Relaxed structures: PbO

One point defect at a time was put into a sheet of PbO: O vacancy; Pb vacancy. The perfect cell has 36 atoms. Its lattice was held, and the atoms relaxed.

A neutral O vacancy in a sheet of PbO, 36-atom cell, relaxed in PBE:
35
Lattice="12.1495 0 0 0 12.1495 0 0 0 15.3742" pbc="T T F"
Pb 2.025 8.1 6.397
Pb 6.096 0.036 6.539
Pb 10.103 0.036 6.539
Pb 2.025 0.107 6.504
Pb 2.025 3.942 6.504
Pb 6.096 4.014 6.539
Pb 10.103 4.014 6.539
Pb 6.088 8.1 6.477
Pb 10.111 8.1 6.477
O 2.025 6.051 7.582
O 0.019 8.1 7.617
O 4.031 8.1 7.617
O 2.025 10.149 7.582
O 0.008 0.008 7.687
O 4.042 0.008 7.687
O 0.008 4.042 7.687
O 4.042 4.042 7.687
O 6.073 6.073 7.687
O 10.126 6.073 7.687
O 8.1 8.1 7.687
O 6.073 10.126 7.687
O 10.126 10.126 7.687
O 8.1 0.019 7.757
O 6.051 2.025 7.792
O 10.149 2.025 7.792
O 8.1 4.031 7.757
Pb 0.036 6.096 8.835
Pb 4.014 6.096 8.835
Pb 0.036 10.103 8.835
Pb 4.014 10.103 8.835
Pb 0.107 2.025 8.87
Pb 3.942 2.025 8.87
Pb 8.1 6.088 8.897
Pb 8.1 10.111 8.897
Pb 8.1 2.025 8.977

A neutral Pb vacancy in a sheet of PbO, 36-atom cell, spin-polarized, relaxed in PBE:
35
Lattice="12.1495 0 0 0 12.1495 0 0 0 15.3742" pbc="T T F"
Pb 6.114 4.089 6.434
Pb 10.085 4.089 6.434
Pb 6.114 8.06 6.434
Pb 10.085 8.06 6.434
Pb 6.022 0 6.548
Pb 10.177 0 6.548
Pb 2.025 3.997 6.548
Pb 2.025 8.152 6.548
O 6.116 2.097 7.606
O 10.083 2.097 7.606
O 4.122 4.091 7.606
O 12.077 4.091 7.606
O 4.122 8.058 7.606
O 12.077 8.058 7.606
O 6.116 10.052 7.606
O 10.083 10.052 7.606
O 8.1 0 7.653
O 8.1 4.088 7.675
O 2.025 6.075 7.653
O 6.113 6.075 7.675
O 10.086 6.075 7.675
O 8.1 8.061 7.675
O 4.298 0 7.949
O 11.901 0 7.949
O 2.025 2.274 7.949
O 2.025 9.876 7.949
Pb 8.1 2.058 8.819
Pb 4.083 6.075 8.819
Pb 12.117 6.075 8.819
Pb 8.1 10.092 8.819
Pb 4.068 2.043 8.874
Pb 12.131 2.043 8.874
Pb 8.1 6.075 8.896
Pb 4.068 10.106 8.874
Pb 12.131 10.106 8.874
